Relaxed structures: SnSiO4

One point defect at a time was put into SnSiO4: Si vacancy; Sn-on-Si antisite; Sn vacancy. The perfect cell has 24 atoms. Its lattice was held, and the atoms relaxed.

A neutral Si vacancy in SnSiO4 (P-421m), 24-atom cell, spin-polarized, relaxed in r2SCAN (VASP):
23
Lattice="4.466 4.466 0 -4.466 4.466 0 0 -4.466 5.9265" pbc="T T T"
Sn 0 2.233 0.778
O 1.416 0.817 0.878
O -1.416 3.649 0.878
O 3.055 3.644 0.929
O 1.411 5.288 0.929
Sn 0 6.699 0.921
Si -2.233 4.466 2.22
Si 2.233 4.466 2.215
O -3.44 3.259 2.325
O -1.026 5.673 2.325
O -0.922 1.311 2.432
O 0.922 3.155 2.432
O -1.346 -0.887 3.436
O -3.12 0.887 3.436
O 1.307 0.926 3.509
O -1.307 3.54 3.509
Si 0 2.233 3.687
O -0.808 1.425 5.04
O 0.808 3.041 5.04
Sn -2.233 0 5.109
Sn 2.233 0 5.105
O 0.867 -1.366 5.176
O 3.599 1.366 5.176

A neutral Sn-on-Si antisite in SnSiO4 (P-421m), 24-atom cell, relaxed in r2SCAN (VASP):
24
Lattice="4.466 4.466 0 -4.466 4.466 0 0 -4.466 5.9265" pbc="T T T"
Sn 0 6.699 0.723
O 1.41 0.823 0.875
Sn 0 2.233 0.882
O -1.41 3.643 0.875
O 3.051 3.648 0.943
O 1.415 5.284 0.943
O -3.474 3.225 2.193
Si -2.233 4.466 2.233
O -0.992 5.707 2.193
Si 2.233 4.466 2.27
O -0.908 1.325 2.412
O 0.908 3.141 2.412
O -1.395 -0.838 3.535
O -3.071 0.838 3.535
O 1.334 0.899 3.549
O -1.334 3.567 3.549
Sn 0 -2.233 3.635
Si 0 2.233 3.64
O -0.813 1.42 4.989
O 0.813 3.046 4.989
O 0.861 -1.372 5.217
Sn -2.233 0 5.157
Sn 2.233 0 5.156
O 3.605 1.372 5.217

A neutral Sn vacancy in SnSiO4 (P-421m), 24-atom cell, spin-polarized, relaxed in r2SCAN (VASP):
23
Lattice="4.466 4.466 0 -4.466 4.466 0 0 -4.466 5.9265" pbc="T T T"
Sn 0 2.233 0.784
O 1.418 0.815 0.921
O -1.418 3.651 0.921
O 3.007 3.692 0.963
O 1.459 5.24 0.963
Si -2.233 4.466 2.247
Si 2.233 4.466 2.303
O -0.899 1.334 2.391
O 0.899 3.132 2.391
O -3.521 3.178 2.462
O -0.945 5.754 2.462
O 1.34 0.893 3.503
O -1.34 3.573 3.503
Si 0 -2.233 3.584
O -1.319 -0.914 3.553
O -3.147 0.914 3.553
Si 0 2.233 3.639
O -0.795 1.438 4.907
O 0.795 3.028 4.907
O 0.811 -1.422 5.01
O 3.655 1.422 5.01
Sn -2.233 0 5.182
Sn 2.233 0 5.163
